Relaxed structures: MoPO5

In MoPO5 at 4 GPa, every P atom was replaced by N, As or Sb. Each began in the structure of MoPO5, and the atoms and the lattice relaxed at 4 GPa within its symmetry.

MoNO5 (C2/c), at 4 GPa, spin-polarized, relaxed in r2SCAN (VASP):
{"group": "C2/c", "cell": {"a": 7.1, "b": 6.55, "c": 6.969, "beta": 118.64}, "sites": [["Mo", "4d", 0.25, 0.25, 0.5], ["N", "4e", 0, 0.1461, 0.75], ["O", "4e", 0, 0.33, 0.25], ["O", "8f", 0.0996, 0.2785, 0.6715], ["O", "8f", 0.151, 0.0386, 0.9212]]}

MoNO5 (C2/c), at 4 GPa, spin-polarized, relaxed in PBEsol (VASP) (doubtful):
{"group": "C2/c", "cell": {"a": 7.07, "b": 6.556, "c": 6.976, "beta": 118.74}, "sites": [["Mo", "4d", 0.25, 0.25, 0.5], ["N", "4e", 0, 0.1436, 0.75], ["O", "4e", 0, 0.33, 0.25], ["O", "8f", 0.0966, 0.2752, 0.6679], ["O", "8f", 0.1552, 0.0366, 0.9196]]}

MoAsO5 (C2/c), at 4 GPa, spin-polarized, relaxed in r2SCAN (VASP):
{"group": "C2/c", "cell": {"a": 7.615, "b": 7.042, "c": 7.372, "beta": 119.95}, "sites": [["As", "4e", 0, 0.4037, 0.25], ["Mo", "4a", 0, 0, 0], ["O", "4e", 0, 0.0523, 0.75], ["O", "8f", 0.0325, 0.273, 0.4578], ["O", "8f", 0.2054, 0.455, 0.843]]}

MoAsO5 (C2/c), at 4 GPa, spin-polarized, relaxed in PBEsol (VASP):
{"group": "C2/c", "cell": {"a": 7.613, "b": 7.07, "c": 7.366, "beta": 119.94}, "sites": [["As", "4e", 0, 0.4006, 0.25], ["Mo", "4a", 0, 0, 0], ["O", "4e", 0, 0.0498, 0.75], ["O", "8f", 0.0331, 0.2711, 0.4619], ["O", "8f", 0.2066, 0.4566, 0.8428]]}

MoSbO5 (C2/c), at 4 GPa, relaxed in r2SCAN (VASP):
{"group": "C2/c", "cell": {"a": 8.331, "b": 6.26, "c": 6.985, "beta": 114.45}, "sites": [["Mo", "4a", 0, 0, 0], ["O", "4e", 0, 0.1407, 0.75], ["O", "8f", 0.0141, 0.3118, 0.4594], ["O", "8f", 0.2414, 0.0243, 0.1287], ["Sb", "4e", 0, 0.4658, 0.75]]}

MoSbO5 (C2/c), at 4 GPa, relaxed in PBEsol (VASP):
{"group": "C2/c", "cell": {"a": 8.367, "b": 6.256, "c": 7.006, "beta": 114.5}, "sites": [["Mo", "4a", 0, 0, 0], ["O", "4e", 0, 0.1356, 0.75], ["O", "8f", 0.0133, 0.3097, 0.4598], ["O", "8f", 0.2403, 0.0217, 0.1274], ["Sb", "4e", 0, 0.4651, 0.75]]}
